Relaxed structures: Sr3Au3Al2

In Sr3Au3Al2, one Au atom in 12 (8-fold site) was replaced by Cu or Ag. All runs used one cell of 32 atoms, in which the atoms and the lattice relaxed.

Sr3Au3Al2 (P21/m), relaxed in r2SCAN:
{"group": "P2_1/m", "cell": {"a": 4.597, "b": 15.217, "c": 6.324, "beta": 111.28}, "sites": [["Al", "4f", 0.2847, 0.5866, 0.5689], ["Au", "2e", 0.187, 0.75, 0.3735], ["Au", "4f", 0.1268, 0.0423, 0.254], ["Sr", "2e", 0.1279, 0.25, 0.2567], ["Sr", "4f", 0.4212, 0.1072, 0.843]]}

Sr3Au3Al2 (P21/m), relaxed in PBEsol:
{"group": "P2_1/m", "cell": {"a": 4.554, "b": 14.993, "c": 6.249, "beta": 111.35}, "sites": [["Al", "4f", 0.2843, 0.5853, 0.5684], ["Au", "2e", 0.1875, 0.75, 0.3747], ["Au", "4f", 0.1208, 0.0406, 0.2417], ["Sr", "2e", 0.1274, 0.25, 0.2553], ["Sr", "4f", 0.4209, 0.1089, 0.8419]]}

Cu substituting for Au (8-fold site) in Sr3Au3Al2 (P21/m), 1 in 12, relaxed in r2SCAN:
32
Lattice="-2.2984 5.8952 0 6.8911 5.8936 0 -4.5948 0.0008 -15.1932" pbc="T T T"
Au -4.595 1.504 -14.553
Au -2.297 7.393 -14.545
Al 0 8.448 -13.886
Al -2.298 2.534 -13.825
Sr -4.589 4.969 -13.558
Sr -0.005 4.981 -13.565
Cu -2.302 3.597 -11.395
Sr 2.299 7.408 -11.395
Sr -2.301 7.457 -11.395
Au 0.004 9.6 -11.395
Sr -4.589 4.969 -9.232
Sr -0.005 4.981 -9.224
Al -2.298 2.534 -8.965
Al 0 8.448 -8.903
Au -2.297 7.393 -8.245
Au 2.296 7.398 -8.236
Au -2.299 4.375 -6.967
Au 2.296 4.411 -6.955
Al 0.005 3.351 -6.285
Al 2.288 9.251 -6.28
Sr -0.004 6.817 -5.962
Sr 4.594 6.826 -5.98
Au -0.001 2.202 -3.8
Sr -2.3 4.384 -3.803
Sr 2.295 4.383 -3.793
Au 2.295 8.097 -3.797
Sr 0 6.827 -1.617
Sr 4.591 6.816 -1.635
Al -0.008 3.357 -1.317
Al 2.302 9.245 -1.311
Au 2.296 4.374 -0.63
Au 4.592 10.306 -0.642

Cu substituting for Au (8-fold site) in Sr3Au3Al2 (P21/m), 1 in 12, relaxed in PBEsol:
32
Lattice="-2.2746 5.83 0 6.8224 5.8294 0 -4.5485 0.0003 -14.9543" pbc="T T T"
Au -4.55 1.408 -14.348
Au -2.273 7.23 -14.34
Al -0.001 8.356 -13.686
Al -2.274 2.511 -13.638
Sr -4.542 4.907 -13.316
Sr -0.007 4.92 -13.321
Cu -2.279 3.565 -11.216
Sr 2.286 7.327 -11.216
Sr -2.287 7.371 -11.216
Au 0.004 9.482 -11.216
Sr -4.542 4.907 -9.115
Sr -0.007 4.92 -9.111
Al -2.274 2.511 -8.794
Al -0.001 8.356 -8.745
Au -2.273 7.23 -8.091
Au 2.273 7.238 -8.083
Au -2.274 4.408 -6.882
Au 2.274 4.436 -6.874
Al 0.005 3.31 -6.213
Al 2.268 9.146 -6.206
Sr 4.55 6.755 -5.858
Sr -0.002 6.747 -5.844
Au 0 2.186 -3.74
Sr -2.275 4.34 -3.741
Sr 2.273 4.34 -3.736
Au 2.274 8.015 -3.737
Sr 4.547 6.747 -1.633
Sr 0.002 6.755 -1.619
Al -0.006 3.316 -1.271
Al 2.279 9.14 -1.264
Au 2.274 4.408 -0.595
Au 4.548 10.266 -0.603

Ag substituting for Au (8-fold site) in Sr3Au3Al2 (P21/m), 1 in 12, relaxed in r2SCAN:
32
Lattice="-2.2922 5.9336 0 6.8699 5.931 0 -4.581 0.0013 -15.2625" pbc="T T T"
Au -4.582 1.536 -14.618
Au -2.289 7.411 -14.63
Al -2.278 2.575 -14.027
Al -0.012 8.477 -13.936
Sr -4.62 5.027 -13.66
Sr 0.038 5.022 -13.65
Ag -2.291 3.804 -11.447
Sr -2.302 7.499 -11.447
Sr 2.299 7.493 -11.447
Au -0.005 9.659 -11.447
Sr -4.62 5.027 -9.234
Sr 0.038 5.022 -9.244
Al -0.012 8.477 -8.957
Al -2.278 2.575 -8.867
Au -2.289 7.411 -8.264
Au 2.288 7.467 -8.275
Au 2.287 4.368 -6.963
Au -2.291 4.471 -6.98
Al -0.025 3.35 -6.321
Al 2.31 9.298 -6.302
Sr 4.564 6.833 -5.967
Sr 0.011 6.854 -5.99
Au -0.002 2.2 -3.823
Sr -2.293 4.38 -3.821
Sr 2.288 4.378 -3.81
Au 2.287 8.132 -3.808
Sr -0.017 6.834 -1.664
Sr 4.592 6.853 -1.641
Al 0.021 3.366 -1.33
Al 2.264 9.282 -1.31
Au 2.29 4.469 -0.651
Au 4.576 10.301 -0.668

Ag substituting for Au (8-fold site) in Sr3Au3Al2 (P21/m), 1 in 12, relaxed in PBEsol:
32
Lattice="-2.2736 5.8476 0 6.8182 5.8466 0 -4.5459 0.0005 -15.024" pbc="T T T"
Au -4.548 1.417 -14.42
Au -2.271 7.249 -14.422
Al -2.27 2.529 -13.8
Al -0.003 8.363 -13.744
Sr -4.572 4.939 -13.414
Sr 0.025 4.936 -13.41
Ag -2.276 3.715 -11.268
Sr -2.275 7.37 -11.268
Sr 2.274 7.354 -11.268
Au 0.002 9.506 -11.268
Sr -4.572 4.939 -9.122
Sr 0.025 4.936 -9.125
Al -0.003 8.363 -8.792
Al -2.27 2.529 -8.736
Au -2.271 7.249 -8.114
Au 2.27 7.263 -8.116
Au 2.272 4.411 -6.886
Au -2.273 4.455 -6.897
Al -0.013 3.311 -6.234
Al 2.284 9.163 -6.227
Sr 0.005 6.768 -5.87
Sr 4.539 6.753 -5.856
Au -0.001 2.186 -3.759
Sr -2.274 4.338 -3.759
Sr 2.272 4.338 -3.753
Au 2.272 8.033 -3.752
Sr -0.006 6.753 -1.656
Sr 4.551 6.767 -1.642
Al 0.011 3.315 -1.285
Al 2.259 9.158 -1.278
Au 2.273 4.455 -0.615
Au 4.544 10.258 -0.626
